Relaxed structures: AgCuHgGeTe4

One point defect at a time was put into AgCuHgGeTe4: Te-on-Ge antisite; Ag vacancy; Ge-on-Ag antisite. The perfect cell has 32 atoms. Its lattice was held, and the atoms relaxed.

A neutral Te-on-Ge antisite in AgCuHgGeTe4 (I-4), 32-atom cell, relaxed in r2SCAN:
{"group": "I-4", "cell": {"a": 8.944, "c": 24.319}, "sites": [["Ag", "8g", 0.2406, 0.252, 0.6228], ["Cu", "8g", 0.2405, 0.258, 0.8781], ["Ge", "2a", 0, 0, 0], ["Ge", "2b", 0, 0, 0.5], ["Ge", "2d", 0, 0.5, 0.75], ["Hg", "4e", 0, 0, 0.2479], ["Hg", "4f", 0, 0.5, 0.0072], ["Te", "2c", 0, 0.5, 0.25], ["Te", "8g", 0.0097, 0.2413, 0.9382], ["Te", "8g", 0.0138, 0.7553, 0.1742], ["Te", "8g", 0.0147, 0.7355, 0.6851], ["Te", "8g", 0.0162, 0.2287, 0.4324]]}

A neutral Te-on-Ge antisite in AgCuHgGeTe4 (I-4), 32-atom cell, relaxed in PBEsol:
{"group": "I-4", "cell": {"a": 8.86, "c": 24.057}, "sites": [["Ag", "8g", 0.2414, 0.2516, 0.6227], ["Cu", "8g", 0.2411, 0.2581, 0.8778], ["Ge", "2a", 0, 0, 0], ["Ge", "2b", 0, 0, 0.5], ["Ge", "2d", 0, 0.5, 0.75], ["Hg", "4e", 0, 0, 0.2484], ["Hg", "4f", 0, 0.5, 0.0068], ["Te", "2c", 0, 0.5, 0.25], ["Te", "8g", 0.0092, 0.2434, 0.9372], ["Te", "8g", 0.013, 0.7567, 0.1739], ["Te", "8g", 0.0135, 0.7377, 0.6843], ["Te", "8g", 0.0156, 0.2315, 0.4316]]}

A neutral Ag vacancy in AgCuHgGeTe4 (I-4), 32-atom cell, relaxed in r2SCAN:
{"group": "I-4", "cell": {"a": 8.944, "c": 24.319}, "sites": [["Ag", "2b", 0, 0, 0.5], ["Ag", "2c", 0, 0.5, 0.25], ["Ag", "2d", 0, 0.5, 0.75], ["Cu", "4e", 0, 0, 0.2503], ["Cu", "4f", 0, 0.5, 0.5044], ["Ge", "8g", 0.2475, 0.7476, 0.6235], ["Hg", "8g", 0.2355, 0.751, 0.8795], ["Te", "8g", 0.0119, 0.7628, 0.6895], ["Te", "8g", 0.0135, 0.2658, 0.4409], ["Te", "8g", 0.0169, 0.7636, 0.1902], ["Te", "8g", 0.0238, 0.2473, 0.9467]]}

A neutral Ag vacancy in AgCuHgGeTe4 (I-4), 32-atom cell, relaxed in PBEsol:
{"group": "I-4", "cell": {"a": 8.86, "c": 24.057}, "sites": [["Ag", "2b", 0, 0, 0.5], ["Ag", "2c", 0, 0.5, 0.25], ["Ag", "2d", 0, 0.5, 0.75], ["Cu", "4e", 0, 0, 0.2509], ["Cu", "4f", 0, 0.5, 0.5047], ["Ge", "8g", 0.2469, 0.2525, 0.8769], ["Hg", "8g", 0.2352, 0.7522, 0.8796], ["Te", "8g", 0.009, 0.7615, 0.6898], ["Te", "8g", 0.0111, 0.2655, 0.4418], ["Te", "8g", 0.0148, 0.7633, 0.191], ["Te", "8g", 0.022, 0.2437, 0.9487]]}

A neutral Ge-on-Ag antisite in AgCuHgGeTe4 (I-4), 32-atom cell, relaxed in r2SCAN:
32
Lattice="-6.3246 -6.3246 0 6.3246 -6.3246 0 0 -6.3246 12.1596" pbc="T T T"
Cu 3.147 -9.487 0.044
Ge 0.103 -0.126 0.005
Te -1.556 -10.935 1.413
Te 1.56 -8.068 1.426
Te -1.539 -4.537 1.418
Te -4.516 -8.19 1.631
Ge 0.014 -9.475 3.034
Hg 3.134 -6.36 3.068
Ge 0.015 -3.164 3.069
Hg -3.048 -6.167 3.173
Te 4.911 -7.915 4.645
Te 1.369 -11.045 4.671
Te -1.401 -7.939 4.668
Te 1.393 -4.765 4.657
Cu -0.046 -12.638 6.076
Ag -3.19 -9.495 6.069
Ag 3.163 -9.489 6.078
Cu 0.014 -6.361 6.079
Te 1.538 -14.06 7.461
Te 4.718 -11.285 7.472
Te -1.623 -11.24 7.516
Te 1.594 -7.74 7.517
Hg -0.15 -15.739 9.025
Ge -3.187 -12.646 9.121
Ge 3.073 -12.623 9.058
Hg -0.01 -9.485 9.081
Te -1.874 -7.917 10.637
Te -1.784 -14.196 10.742
Te 1.712 -11.07 10.707
Te -4.588 -10.968 10.662
Cu 3.191 -9.543 12.095
Ag -0.006 -12.65 12.157

A neutral Ge-on-Ag antisite in AgCuHgGeTe4 (I-4), 32-atom cell, relaxed in PBEsol:
32
Lattice="-6.265 -6.265 0 6.265 -6.265 0 0 -6.265 12.0286" pbc="T T T"
Cu 3.11 -9.394 0.039
Ag -0.006 -6.259 0.004
Ge 0.142 -0.191 0.043
Te -1.534 -10.86 1.356
Te 1.548 -7.973 1.397
Te -1.533 -4.501 1.382
Te -4.38 -8.143 1.642
Ge 0.005 -9.387 2.998
Hg 3.117 -6.28 3.012
Ge 0.018 -3.123 3.034
Hg -3.025 -6.085 3.141
Te -1.407 -7.853 4.631
Te 4.84 -7.82 4.609
Te 1.395 -4.728 4.615
Te 1.366 -10.934 4.651
Cu -0.062 -12.504 6.016
Ag -3.169 -9.397 5.991
Ag 3.139 -9.39 6.015
Cu 0.02 -6.305 6.01
Te 1.491 -13.955 7.355
Te 4.673 -11.173 7.362
Te -1.612 -11.096 7.424
Te 1.567 -7.687 7.424
Hg -0.136 -15.634 8.945
Ge 3.017 -12.504 8.94
Ge -3.156 -12.53 9.02
Hg -0.039 -9.367 9.007
Te -1.866 -7.819 10.548
Te -1.732 -14.067 10.631
Te 1.666 -10.952 10.597
Te -4.567 -10.88 10.585
Cu 3.181 -9.465 11.928
